Relaxed structures: Ga2In3As5

In Ga2In3As5, one In atom in 9 (site 3 of 3) was replaced by Zn or Ge. All runs used one cell of 30 atoms, in which the atoms and the lattice relaxed.

Ga2In3As5 (Cm), relaxed in r2SCAN:
{"group": "Cm", "cell": {"a": 7.273, "b": 4.201, "c": 17.313, "beta": 98.06}, "sites": [["As", "2a", 0.0483, 0, 0.1451], ["As", "2a", 0.153, 0.5, 0.9591], ["As", "2a", 0.2495, 0, 0.7491], ["As", "2a", 0.3469, 0.5, 0.5406], ["As", "2a", 0.4516, 0, 0.3546], ["Ga", "2a", 0.0008, 0, 0.0024], ["Ga", "2a", 0.2994, 0.5, 0.3979], ["In", "2a", 0.1016, 0.5, 0.8049], ["In", "2a", 0.1987, 0, 0.5959], ["In", "2a", 0.4002, 0, 0.2004]]}

Ga2In3As5 (Cm), relaxed in PBEsol:
{"group": "Cm", "cell": {"a": 7.247, "b": 4.188, "c": 17.312, "beta": 98.03}, "sites": [["As", "2a", 0.0482, 0, 0.1449], ["As", "2a", 0.153, 0.5, 0.959], ["As", "2a", 0.2494, 0, 0.7491], ["As", "2a", 0.3468, 0.5, 0.5404], ["As", "2a", 0.4516, 0, 0.3544], ["Ga", "2a", 0.0008, 0, 0.0022], ["Ga", "2a", 0.2993, 0.5, 0.3975], ["In", "2a", 0.1018, 0.5, 0.8055], ["In", "2a", 0.1988, 0, 0.5963], ["In", "2a", 0.4003, 0, 0.2008]]}

Ga2In3As5 (Cm), relaxed in r2SCAN+D3(BJ):
{"group": "Cm", "cell": {"a": 7.233, "b": 4.178, "c": 17.239, "beta": 98.05}, "sites": [["As", "2a", 0.0484, 0, 0.145], ["As", "2a", 0.1529, 0.5, 0.9592], ["As", "2a", 0.2495, 0, 0.7491], ["As", "2a", 0.3469, 0.5, 0.5405], ["As", "2a", 0.4515, 0, 0.3546], ["Ga", "2a", 0.0007, 0, 0.0023], ["Ga", "2a", 0.2992, 0.5, 0.3978], ["In", "2a", 0.1017, 0.5, 0.805], ["In", "2a", 0.1988, 0, 0.5959], ["In", "2a", 0.4004, 0, 0.2006]]}

Zn substituting for In (site 3 of 3) in Ga2In3As5 (Cm), 1 in 9, relaxed in r2SCAN:
30
Lattice="6.258 -3.6119 0.0139 -6.258 -3.6119 0.0139 0 2.4735 -17.0553" pbc="T T T"
As -4.172 -2.356 -16.372
As -0.006 -2.345 -16.375
As 4.178 -2.345 -16.375
In -4.172 -2.362 -13.737
In -0.004 -2.355 -13.742
In 4.176 -2.355 -13.742
As -2.085 -3.556 -12.754
As 2.086 -3.553 -12.767
As -0.001 0.056 -12.768
In -2.085 -3.578 -10.126
In 2.086 -3.575 -10.136
In -0.001 0.034 -10.14
As 0.005 -4.776 -9.165
As -2.091 -1.164 -9.179
As 2.086 -1.161 -9.178
Ga 0.031 -4.808 -6.703
Ga -2.117 -1.196 -6.717
Ga 2.086 -1.148 -6.715
As -0.001 -2.378 -6.006
As 4.173 -2.378 -6.006
As -4.172 -2.377 -5.884
Zn -4.172 -2.401 -3.413
In -0.002 -2.399 -3.356
In 4.174 -2.399 -3.356
As 2.086 -3.728 -2.531
As -2.203 -3.528 -2.529
As 0.117 0.084 -2.543
Ga -2.094 -3.619 -0.1
Ga 2.086 -3.633 -0.098
Ga 0.008 -0.007 -0.114

Zn substituting for In (site 3 of 3) in Ga2In3As5 (Cm), 1 in 9, relaxed in PBEsol:
30
Lattice="6.2548 -3.6081 0.0176 -6.2548 -3.6081 0.0176 0 2.4887 -16.9643" pbc="T T T"
As -4.17 -2.337 -16.291
As -0.005 -2.328 -16.294
As 4.175 -2.328 -16.294
In -4.17 -2.348 -13.665
In -0.004 -2.34 -13.669
In 4.174 -2.34 -13.669
As -2.084 -3.538 -12.684
As 2.085 -3.535 -12.699
As -0.001 0.071 -12.702
In -2.084 -3.565 -10.065
In 2.085 -3.562 -10.078
In -0.001 0.043 -10.083
As 0.005 -4.759 -9.106
As -2.09 -1.151 -9.123
As 2.085 -1.149 -9.122
Ga -2.116 -1.187 -6.663
Ga 2.085 -1.139 -6.661
Ga 0.031 -4.795 -6.645
As -0.002 -2.367 -5.975
As 4.172 -2.367 -5.975
As -4.17 -2.367 -5.847
Zn -4.17 -2.394 -3.394
In -0.002 -2.392 -3.333
In 4.172 -2.392 -3.333
As 2.085 -3.724 -2.521
As -2.207 -3.515 -2.518
As 0.122 0.093 -2.536
Ga -2.091 -3.62 -0.087
Ga 2.085 -3.631 -0.085
Ga 0.006 -0.012 -0.104

Ge substituting for In (site 3 of 3) in Ga2In3As5 (Cm), 1 in 9, relaxed in r2SCAN:
30
Lattice="6.3034 -3.6421 -0.0009 -6.3034 -3.6421 -0.0009 0 2.4239 -17.032" pbc="T T T"
As -4.202 -2.446 -16.369
As -0.017 -2.422 -16.375
As 4.219 -2.422 -16.375
In -4.202 -2.436 -13.713
In -0.004 -2.43 -13.723
In 4.207 -2.43 -13.723
As -2.098 -3.65 -12.762
As 2.101 -3.643 -12.772
As -0.003 -0.008 -12.761
In -2.092 -3.649 -10.131
In 2.101 -3.634 -10.139
In -0.009 -0.007 -10.13
As 0.014 -4.866 -9.183
As -2.115 -1.224 -9.182
As 2.101 -1.202 -9.183
Ga -0.002 -4.855 -6.733
Ga -2.099 -1.213 -6.733
Ga 2.101 -1.222 -6.733
As -0.001 -2.431 -6.053
As 4.203 -2.431 -6.053
As -4.202 -2.431 -5.936
Ge -4.202 -2.427 -3.408
In 0.001 -2.429 -3.438
In 4.202 -2.429 -3.438
As 2.101 -3.748 -2.522
As -2.192 -3.591 -2.525
As 0.091 0.051 -2.524
Ga 2.101 -3.677 -0.036
Ga -6.269 -3.62 -0.04
Ga -2.136 -3.62 -0.04

Ge substituting for In (site 3 of 3) in Ga2In3As5 (Cm), 1 in 9, relaxed in PBEsol:
30
Lattice="6.2845 -3.6322 -0.0012 -6.2845 -3.6322 -0.0012 0 2.4158 -16.9749" pbc="T T T"
As -4.19 -2.443 -16.314
As -0.019 -2.416 -16.322
As 4.208 -2.416 -16.322
In -4.19 -2.431 -13.667
In -0.005 -2.425 -13.679
In 4.195 -2.425 -13.679
As -2.092 -3.642 -12.719
As 2.095 -3.634 -12.732
As -0.003 -0.01 -12.718
In -2.085 -3.64 -10.099
In 2.095 -3.624 -10.108
In -0.01 -0.008 -10.098
As 0.015 -4.854 -9.153
As -2.11 -1.222 -9.152
As 2.095 -1.199 -9.154
Ga 0 -4.844 -6.707
Ga -2.095 -1.211 -6.706
Ga 2.095 -1.219 -6.707
As -0.001 -2.426 -6.038
As 4.191 -2.426 -6.038
As -4.19 -2.426 -5.919
Ge -4.19 -2.42 -3.398
In 0.001 -2.422 -3.43
In 4.189 -2.422 -3.43
As 2.095 -3.735 -2.511
As -2.183 -3.583 -2.515
As 0.089 0.05 -2.514
Ga 2.095 -3.667 -0.029
Ga -6.249 -3.61 -0.035
Ga -2.13 -3.61 -0.035

Ge substituting for In (site 3 of 3) in Ga2In3As5 (Cm), 1 in 9, relaxed in r2SCAN+D3(BJ):
30
Lattice="6.2725 -3.6242 -0.0008 -6.2725 -3.6242 -0.0008 0 2.4122 -16.9462" pbc="T T T"
As -4.182 -2.435 -16.289
As -0.017 -2.41 -16.296
As 4.199 -2.41 -16.296
In -0.004 -2.418 -13.657
In 4.186 -2.418 -13.657
In -4.182 -2.425 -13.647
As -2.088 -3.632 -12.697
As 2.091 -3.625 -12.709
As -0.003 -0.008 -12.696
In -2.081 -3.631 -10.08
In 2.091 -3.615 -10.088
In -0.01 -0.007 -10.079
As 0.015 -4.843 -9.134
As -2.106 -1.218 -9.133
As 2.091 -1.195 -9.135
Ga -0.001 -4.832 -6.695
Ga -2.09 -1.207 -6.695
Ga 2.091 -1.215 -6.695
As -0.001 -2.419 -6.023
As 4.183 -2.419 -6.023
As -4.182 -2.419 -5.907
Ge -4.182 -2.415 -3.392
In 0 -2.417 -3.42
In 4.181 -2.417 -3.42
As 2.091 -3.73 -2.509
As -2.182 -3.573 -2.512
As 0.091 0.051 -2.511
Ga 2.091 -3.659 -0.035
Ga -6.238 -3.603 -0.039
Ga -2.125 -3.603 -0.039
